Relaxed structures: ZnS

The amount of Ga in ZnS was varied, by putting it in place of one Zn atom (site 2 of 2) in cells of 32 and 8 atoms. In each cell the atoms and the lattice relaxed.

Ga substituting for Zn (site 2 of 2) in ZnS (P63mc), 6.25% Ga, relaxed in PBE (GPAW):
{"group": "P3m1", "cell": {"a": 7.729, "c": 12.644}, "sites": [["Ga", "1a", 0, 0, 0.4985], ["S", "1a", 0, 0, 0.1881], ["S", "1a", 0, 0, 0.6942], ["S", "1b", "1/3", "2/3", 0.9378], ["S", "1c", "2/3", "1/3", 0.4374], ["S", "3d", 0.1729, 0.3457, 0.4346], ["S", "3d", 0.3336, 0.1668, 0.9388], ["S", "3d", 0.5001, 0.0002, 0.6877], ["S", "3d", 0.5005, 0.0011, 0.1862], ["Zn", "1a", 0, 0, 0.0004], ["Zn", "1b", "1/3", "2/3", 0.7506], ["Zn", "1c", "2/3", "1/3", 0.2493], ["Zn", "3d", 0.1681, 0.3362, 0.2472], ["Zn", "3d", 0.3357, 0.1679, 0.7523], ["Zn", "3d", 0.5002, 0.0003, 0.9998], ["Zn", "3d", 0.501, 0.0019, 0.5013]]}

Ga substituting for Zn (site 2 of 2) in ZnS (P63mc), 25% Ga, relaxed in PBE (GPAW):
8
Lattice="-1.9474 3.3731 0 -1.9474 -3.3731 0 0 0 13.0124" pbc="T T T"
Zn 0 0 0.002
S 0 0 2.369
Zn -1.947 -1.124 3.118
S -1.947 -1.124 5.509
Ga 0 0 6.53
S 0 0 9.108
Zn -1.947 1.124 9.896
S -1.947 1.124 12.264
